Tetragonal Mo3WPt6Au6 from first principles

This crystal was modelled from Mo2Pt3Au3 (P4mm; itself made from MoPt3 by substitution) by replacing 25% of the Mo by W in an ordered pattern.

VASP relaxed the cell in PBE, with PBE PAW potentials (Mo_sv, W_sv, Pt, Au), a 450 eV cutoff, Gaussian smearing of 0.1 eV. That geometry also served for r2SCAN (VASP). A copy was also relaxed with the machine-learned potential MACE-MPA-0.

Computing times, on virtual CPUs of a shared server
Method | k-points | One run
PBE (VASP) | 5×5×5 | 2.9 min on 12 CPUs
r2SCAN (VASP) | 5×5×5 | 5.8 min on 12 CPUs
MACE-MPA-0 | n/a | under 1 s on 1 CPU
One run is the wall time to compute the 16-atom cell from scratch, at fixed geometry with those k-points, plus any analysis of its bands, orbitals and charges, which differs between methods.

The density of states is a broadened average over interpolated bands, and can be 20% or more from the value at the Fermi level itself. The spins were started parallel, and another order may lie lower.

The crystal is tetragonal (I4mm). Its primitive cell in extended XYZ format, in Å:
16
Lattice="-3.9951 3.9951 0 -3.9951 -3.9951 0 3.9951 0 8.3771" pbc="T T T"
W 0 0 0.131
Mo -3.995 0 0.108
Mo 0 0 4.081
Mo -3.995 0 4.108
Pt -6 0 2.019
Pt -1.99 0 2.019
Pt -3.995 -2.005 2.019
Pt -3.995 2.005 2.019
Pt -1.998 -1.998 0.124
Pt -1.998 1.998 0.124
Au 2 0 6.342
Au -2 0 6.342
Au 0 2 6.342
Au 0 -2 6.342
Au -1.998 -1.998 4.069
Au -1.998 1.998 4.069

Property | PBE | MACE-MPA-0 | r2SCAN
Formation energy (eV/atom) | 0.234 | 0.222 | n/a
Spin moment per atom (μB) | 0.48 | n/a | 0.66
Volume per atom (Å³) | 16.71 | 16.74 | n/a
Bulk modulus (GPa) | n/a | 188 | n/a
Density of states within 0.4 eV of E_F (states/eV per atom) | 1.16 | n/a | 0.86

It has no band gap in PBE.

At 0 K, MACE-MPA-0 finds no imaginary vibration in a supercell of 64 atoms. In PBE it is unstable against its elements.